Crystal record: Ga2BP3 (Cc)

This crystal was built from InP (F-43m) by replacing 66.7% of the In by Ga in an ordered pattern, then replacing In by B.

How was it computed?
Structure relaxed by LDA in our DFT code. Also run on that structure: the hybrid HSE06@PBE (GPAW). Relaxed separately: the machine-learned potential PET-OMAD-S.

Computing times, on virtual CPUs of a shared Intel Xeon (Granite Rapids) server
Method | k-points | One run
LDA (our DFT code) | 4×4×4 | not given
SCAN (GPAW) | 4×4×4 | 3.6 min on 2 CPUs
HSE06@PBE (GPAW) | 3×3×2 | 72 s on 2 CPUs
PET-OMAD-S | n/a | under 1 s on 1 CPU
One run is the wall time to compute the 12-atom cell from scratch, at fixed geometry with those k-points, plus any analysis of its bands, orbitals and charges, which differs between methods.

The HSE06@PBE k-mesh misses a band edge, which was reached by a step of 0.22 eV along the LDA bands. The formation energy's elemental references include orthorhombic P.

Where are the atoms?
The crystal is monoclinic (Cc). Its primitive cell in POSCAR format:
Ga2BP3
1.0
-2.5675 -5.0402 -2.5675
-2.5513 2.5201 5.1188
-2.5324 5.0049 -2.5324
P Ga B
6 4 2
Direct
0.8375 0.0024 0.6059
0.0018 0.331 0.1059
0.2469 0.7195 0.6084
0.4157 0.0343 0.1563
0.5481 0.299 0.6563
0.694 0.6138 0.1084
0.9962 0.9895 0.0004
0.1734 0.3438 0.5004
0.3379 0.6766 0.0003
0.828 0.6568 0.5003
0.512 0.02 0.5037
0.6586 0.3133 0.0037

What is known of its stability?
At 0 K, LDA finds no imaginary vibration at the zone centre.

What does the calculation predict?
Property | LDA | HSE06@PBE | PET-OMAD-S
Band gap (eV) | 0.95 | 1.76 | n/a
Formation energy (eV/atom) | −0.327 | n/a | −0.320
Volume per atom (Å³) | 16.37 | n/a | 16.71
Mean static permittivity | 12.3 | n/a | n/a
Bulk modulus (GPa) | 111 | n/a | 100

In LDA the gap is indirect; the valence edge is mainly P p.